Relaxed structures: RuSe2

Sheets with different numbers of (100) layers were taken from layered RuSe2, stacked as in the bulk. Each sheet stands free in vacuum, and its atoms and in-plane lattice relaxed.

RuSe2 (C2/m), relaxed in HSE06+D3 (VASP):
{"group": "C2/m", "cell": {"a": 12.732, "b": 3.554, "c": 5.661, "beta": 110.17}, "sites": [["Ru", "4i", 0.2472, 0, 0.3019], ["Se", "4i", 0.112, 0.5, 0.3016], ["Se", "4i", 0.1479, 0, 0.8283]]}

RuSe2 (C2/m), relaxed in rVV10 (our DFT code):
{"group": "C2/m", "cell": {"a": 12.636, "b": 3.665, "c": 5.874, "beta": 112.31}, "sites": [["Ru", "4i", 0.2474, 0, 0.3003], ["Se", "4i", 0.1064, 0.5, 0.2925], ["Se", "4i", 0.144, 0, 0.8199]]}

A sheet of RuSe2 (C2/m), 1 layer, relaxed in HSE06+D3 (VASP):
6
Lattice="5.6591 0 0 0 3.5318 0 0 0 16.3563" pbc="T T F"
Se 1.152 1.766 6.524
Se 3.99 0 6.938
Ru 0.564 0 8.15
Ru 2.783 1.766 8.207
Se 5.017 1.766 9.419
Se 2.195 0 9.832

A sheet of RuSe2 (C2/m), 1 layer, relaxed in rVV10 (our DFT code):
6
Lattice="5.8368 0 0 0 3.622 0 0 0 16.3563" pbc="T T F"
Se 1.181 1.811 6.495
Se 4.117 0 6.904
Ru 0.573 0 8.16
Ru 2.88 1.811 8.196
Se 5.172 1.811 9.452
Se 2.271 0 9.861

A sheet of RuSe2 (C2/m), 1 layer, relaxed in r2SCAN+D3(BJ) (our DFT code):
6
Lattice="5.7375 0 0 0 3.5547 0 0 0 16.3563" pbc="T T F"
Se 1.165 1.777 6.524
Se 4.047 0 6.93
Ru 0.563 0 8.158
Ru 2.83 1.777 8.198
Se 5.084 1.777 9.427
Se 2.229 0 9.832

A sheet of RuSe2 (C2/m), 2 layers, relaxed in HSE06+D3 (VASP):
12
Lattice="5.6595 0 0 0 3.5417 0 0 0 22.2017" pbc="T T F"
Se 1.091 1.771 6.436
Se 3.922 0 6.848
Ru 0.501 0 8.057
Ru 2.72 1.771 8.118
Se 4.959 1.771 9.311
Se 2.13 0 9.741
Se 4.565 0 12.461
Se 1.737 1.771 12.891
Ru 0.534 0 14.145
Ru 3.975 1.771 14.083
Se 2.773 0 15.354
Se 5.604 1.771 15.766

A sheet of RuSe2 (C2/m), 2 layers, relaxed in rVV10 (our DFT code):
12
Lattice="5.85 0 0 0 3.6425 0 0 0 22.2017" pbc="T T F"
Se 1.173 1.821 6.469
Se 4.102 0 6.879
Ru 0.56 0 8.124
Ru 2.872 1.821 8.172
Se 5.178 1.821 9.397
Se 2.249 0 9.833
Se 4.671 0 12.369
Se 1.743 1.821 12.805
Ru 4.049 1.821 14.029
Ru 0.51 0 14.078
Se 2.818 0 15.322
Se 5.747 1.821 15.733

A sheet of RuSe2 (C2/m), 2 layers, relaxed in r2SCAN+D3(BJ) (our DFT code):
12
Lattice="5.7415 0 0 0 3.5674 0 0 0 22.2017" pbc="T T F"
Se 1.123 1.784 6.479
Se 3.998 0 6.884
Ru 0.517 0 8.106
Ru 2.786 1.784 8.154
Se 5.047 1.784 9.358
Se 2.178 0 9.784
Se 4.615 0 12.418
Se 1.745 1.784 12.844
Ru 4.006 1.784 14.047
Ru 0.533 0 14.095
Se 2.794 0 15.317
Se 5.67 1.784 15.723

A sheet of RuSe2 (C2/m), 3 layers, relaxed in HSE06+D3 (VASP):
18
Lattice="5.6595 0 0 0 3.5444 0 0 0 28.047" pbc="T T F"
Se 1.04 1.772 6.34
Se 3.871 0 6.751
Ru 0.451 0 7.96
Ru 2.669 1.772 8.022
Se 4.909 1.772 9.213
Se 2.081 0 9.643
Se 4.506 0 12.371
Se 1.67 1.772 12.8
Ru 3.912 1.772 13.99
Ru 0.471 0 14.057
Se 2.713 0 15.247
Se 5.536 1.772 15.676
Se 2.302 1.772 18.404
Se 5.134 0 18.834
Ru 1.714 0 20.025
Ru 3.932 1.772 20.086
Se 0.512 1.772 21.296
Se 3.343 0 21.707

A sheet of RuSe2 (C2/m), 3 layers, relaxed in rVV10 (our DFT code):
18
Lattice="5.8578 0 0 0 3.6487 0 0 0 28.047" pbc="T T F"
Se 1.188 1.824 6.456
Se 4.121 0 6.866
Ru 0.574 0 8.109
Ru 2.889 1.824 8.157
Se 5.198 1.824 9.378
Se 2.266 0 9.815
Se 4.671 0 12.34
Se 1.723 1.824 12.776
Ru 4.04 1.824 13.993
Ru 0.496 0 14.054
Se 2.814 0 15.271
Se 5.724 1.824 15.707
Se 2.271 1.824 18.232
Se 5.196 0 18.669
Ru 1.648 0 19.89
Ru 3.963 1.824 19.938
Se 0.416 1.824 21.181
Se 3.349 0 21.591

A sheet of RuSe2 (C2/m), 3 layers, relaxed in r2SCAN+D3(BJ) (our DFT code):
18
Lattice="5.7438 0 0 0 3.5722 0 0 0 28.047" pbc="T T F"
Se 1.101 1.786 6.454
Se 3.977 0 6.859
Ru 0.496 0 8.08
Ru 2.766 1.786 8.128
Se 5.029 1.786 9.33
Se 2.158 0 9.756
Se 4.576 0 12.37
Se 1.694 1.786 12.797
Ru 3.962 1.786 13.995
Ru 0.487 0 14.052
Se 2.755 0 15.25
Se 5.616 1.786 15.677
Se 2.291 1.786 18.291
Se 5.164 0 18.717
Ru 1.683 0 19.919
Ru 3.953 1.786 19.967
Se 0.471 1.786 21.188
Se 3.347 0 21.593
